Relaxed structures: Zn5S3Se2

In Zn5S3Se2, every Zn atom was replaced by Mg or Cd. Each began in the structure of Zn5S3Se2, and the atoms and the lattice relaxed within its symmetry.

Zn5S3Se2 (I-4m2), relaxed in rMS-RPBEl (VASP):
{"group": "I-4m2", "cell": {"a": 3.92, "c": 27.81}, "sites": [["S", "2c", 0, 0.5, 0.25], ["S", "4f", 0, 0.5, 0.6542], ["Se", "4f", 0, 0.5, 0.053], ["Zn", "2b", 0, 0, 0.5], ["Zn", "4e", 0, 0, 0.1061], ["Zn", "4e", 0, 0, 0.2977]]}

Zn5S3Se2 (I-4m2), relaxed in LDA (SIESTA):
{"group": "I-4m2", "cell": {"a": 3.85, "c": 27.248}, "sites": [["S", "2d", 0, 0.5, 0.75], ["S", "4f", 0, 0.5, 0.1547], ["Se", "4f", 0, 0.5, 0.5535], ["Zn", "2a", 0, 0, 0], ["Zn", "4e", 0, 0, 0.2024], ["Zn", "4e", 0, 0, 0.3929]]}

Mg5S3Se2 (I-4m2), relaxed in rMS-RPBEl (VASP):
{"group": "I-4m2", "cell": {"a": 4.135, "c": 29.125}, "sites": [["Mg", "2a", 0, 0, 0], ["Mg", "4e", 0, 0, 0.2024], ["Mg", "4e", 0, 0, 0.3933], ["S", "2d", 0, 0.5, 0.75], ["S", "4f", 0, 0.5, 0.1547], ["Se", "4f", 0, 0.5, 0.5534]]}

Mg5S3Se2 (I-4m2), relaxed in LDA (SIESTA):
{"group": "I-4m2", "cell": {"a": 4.07, "c": 28.638}, "sites": [["Mg", "2a", 0, 0, 0], ["Mg", "4e", 0, 0, 0.2024], ["Mg", "4e", 0, 0, 0.3932], ["S", "2d", 0, 0.5, 0.75], ["S", "4f", 0, 0.5, 0.1547], ["Se", "4f", 0, 0.5, 0.5535]]}

Cd5S3Se2 (I-4m2), relaxed in LDA (SIESTA):
{"group": "I-4m2", "cell": {"a": 4.157, "c": 29.346}, "sites": [["Cd", "2a", 0, 0, 0], ["Cd", "4e", 0, 0, 0.2023], ["Cd", "4e", 0, 0, 0.3933], ["S", "2d", 0, 0.5, 0.75], ["S", "4f", 0, 0.5, 0.1544], ["Se", "4f", 0, 0.5, 0.5533]]}
